Relaxed structures: FeOCl

In a sheet of FeOCl, every Fe atom was replaced by Al or Cr. Each began in the structure of FeOCl, and the atoms and the in-plane lattice relaxed within its symmetry.

A sheet of FeOCl, spin-polarized, not the ground state, relaxed in PBEsol (our DFT code):
6
Lattice="3.7136 0 0 0 3.2254 0 0 0 18.2225" pbc="T T F"
Cl 0 0 6.562
Fe 0 1.613 8.234
O 1.857 1.613 8.589
O 0 0 9.633
Fe 1.857 0 9.989
Cl 1.857 1.613 11.66

A sheet of FeOCl, spin-polarized, not the ground state, relaxed in WC (SIESTA):
6
Lattice="3.7679 0 0 0 3.257 0 0 0 18.2225" pbc="T T F"
Cl 0 0 6.527
Fe 0 1.629 8.227
O 1.884 1.629 8.642
O 0 0 9.581
Fe 1.884 0 9.995
Cl 1.884 1.629 11.695

A sheet of AlOCl, relaxed in WC (SIESTA):
6
Lattice="3.654 0 0 0 3.1529 0 0 0 17.9588" pbc="T T F"
Cl 0 0 6.457
Al 0 1.576 8.141
O 1.827 1.576 8.585
O 0 0 9.373
Al 1.827 0 9.818
Cl 1.827 1.576 11.502

A sheet of CrOCl, spin-polarized, relaxed in PBEsol (our DFT code):
6
Lattice="3.8334 0 0 0 3.16 0 0 0 18.2788" pbc="T T F"
Cl 0 0 6.618
Cr 0 1.58 8.298
O 1.917 1.58 8.731
O 0 0 9.547
Cr 1.917 0 9.981
Cl 1.917 1.58 11.66

A sheet of CrOCl, spin-polarized, relaxed in WC (SIESTA):
6
Lattice="3.8362 0 0 0 3.1694 0 0 0 18.2788" pbc="T T F"
Cl 0 0 6.614
Cr 0 1.585 8.294
O 1.918 1.585 8.732
O 0 0 9.547
Cr 1.918 0 9.985
Cl 1.918 1.585 11.665

A sheet of AlOCl, held on the lattice of FeOCl, relaxed in PBEsol (our DFT code):
6
Lattice="3.7138 0 0 0 3.2234 0 0 0 18.2225" pbc="T T F"
Cl 0 0 6.643
Al 0 1.612 8.309
O 1.857 1.612 8.733
O 0 0 9.49
Al 1.857 0 9.913
Cl 1.857 1.612 11.579

A sheet of AlOCl, held on the lattice of FeOCl, relaxed in r2SCAN (our DFT code):
6
Lattice="3.8499 0 0 0 3.2831 0 0 0 18.2225" pbc="T T F"
Cl 0 0 6.675
Al 0 1.642 8.343
O 1.925 1.642 8.745
O 0 0 9.478
Al 1.925 0 9.88
Cl 1.925 1.642 11.547

A sheet of AlOCl, held on the lattice of FeOCl, relaxed in WC (SIESTA):
6
Lattice="3.772 0 0 0 3.2596 0 0 0 18.2225" pbc="T T F"
Cl 0 0 6.63
Al 0 1.63 8.302
O 1.886 1.63 8.728
O 0 0 9.495
Al 1.886 0 9.921
Cl 1.886 1.63 11.592
